Relaxed structures: TiTaNbMo3

Shear strain was applied to TiTaNbMo3 between [001] and [010]. The strain is the decrease of the right angle between them, in hundredths of a radian. Indices refer to the conventional cell of the ordered crystal (Cmm2). Only the atoms relaxed in the strained cells.

TiTaNbMo3 (Cmm2), relaxed in r2SCAN (VASP):
{"group": "Cmm2", "cell": {"a": 3.217, "b": 4.621, "c": 13.272}, "sites": [["Mo", "2a", 0, 0, 0.004], ["Mo", "2a", 0, 0, 0.3298], ["Mo", "2a", 0, 0, 0.6663], ["Nb", "2b", 0, 0.5, 0.8358], ["Ta", "2b", 0, 0.5, 0.4975], ["Ti", "2b", 0, 0.5, 0.1667]]}

TiTaNbMo3 (Cmm2), +0.75% shear strain between [001] and [010], relaxed in r2SCAN (VASP):
{"group": "Cm", "cell": {"a": 4.622, "b": 3.217, "c": 13.272, "beta": 90.43}, "sites": [["Mo", "2a", 0.0002, 0, 0.3337], ["Mo", "2a", 0.0014, 0, 0.6702], ["Mo", "2a", 0.4985, 0.5, 0.996], ["Nb", "2a", 0.4993, 0, 0.1642], ["Ta", "2a", 0.0009, 0.5, 0.5025], ["Ti", "2a", 0.4998, 0, 0.8333]]}

TiTaNbMo3 (Cmm2), +0.75% shear strain between [001] and [010], relaxed in LDA (VASP):
{"group": "Cm", "cell": {"a": 4.533, "b": 3.168, "c": 13.13, "beta": 90.43}, "sites": [["Mo", "2a", 0.0001, 0, 0.3335], ["Mo", "2a", 0.001, 0, 0.6718], ["Mo", "2a", 0.4988, 0.5, 0.9947], ["Nb", "2a", 0.4995, 0, 0.1636], ["Ta", "2a", 0.0007, 0.5, 0.5031], ["Ti", "2a", 0.4998, 0, 0.8333]]}

TiTaNbMo3 (Cmm2), +1.5% shear strain between [001] and [010], relaxed in r2SCAN (VASP):
{"group": "Cm", "cell": {"a": 4.622, "b": 3.217, "c": 13.272, "beta": 90.86}, "sites": [["Mo", "2a", 0.0003, 0, 0.3337], ["Mo", "2a", 0.0028, 0, 0.6702], ["Mo", "2a", 0.497, 0.5, 0.9961], ["Nb", "2a", 0.4986, 0, 0.1642], ["Ta", "2a", 0.0017, 0.5, 0.5025], ["Ti", "2a", 0.4996, 0, 0.8333]]}

TiTaNbMo3 (Cmm2), +1.5% shear strain between [001] and [010], relaxed in LDA (VASP):
{"group": "Cm", "cell": {"a": 4.533, "b": 3.168, "c": 13.13, "beta": 90.86}, "sites": [["Mo", "2a", 0.0003, 0, 0.3335], ["Mo", "2a", 0.0021, 0, 0.6718], ["Mo", "2a", 0.4977, 0.5, 0.9947], ["Nb", "2a", 0.4989, 0, 0.1636], ["Ta", "2a", 0.0013, 0.5, 0.5031], ["Ti", "2a", 0.4997, 0, 0.8333]]}

TiTaNbMo3 (Cmm2), +2.25% shear strain between [001] and [010], relaxed in r2SCAN (VASP):
{"group": "Cm", "cell": {"a": 4.622, "b": 3.217, "c": 13.273, "beta": 91.29}, "sites": [["Mo", "2a", 0.0005, 0, 0.3337], ["Mo", "2a", 0.0042, 0, 0.6702], ["Mo", "2a", 0.4955, 0.5, 0.9961], ["Nb", "2a", 0.4979, 0, 0.1642], ["Ta", "2a", 0.0025, 0.5, 0.5025], ["Ti", "2a", 0.4994, 0, 0.8333]]}

TiTaNbMo3 (Cmm2), +2.25% shear strain between [001] and [010], relaxed in LDA (VASP):
{"group": "Cm", "cell": {"a": 4.534, "b": 3.168, "c": 13.13, "beta": 91.29}, "sites": [["Mo", "2a", 0.0004, 0, 0.3335], ["Mo", "2a", 0.0032, 0, 0.6718], ["Mo", "2a", 0.4965, 0.5, 0.9947], ["Nb", "2a", 0.4983, 0, 0.1635], ["Ta", "2a", 0.0021, 0.5, 0.5031], ["Ti", "2a", 0.4995, 0, 0.8334]]}
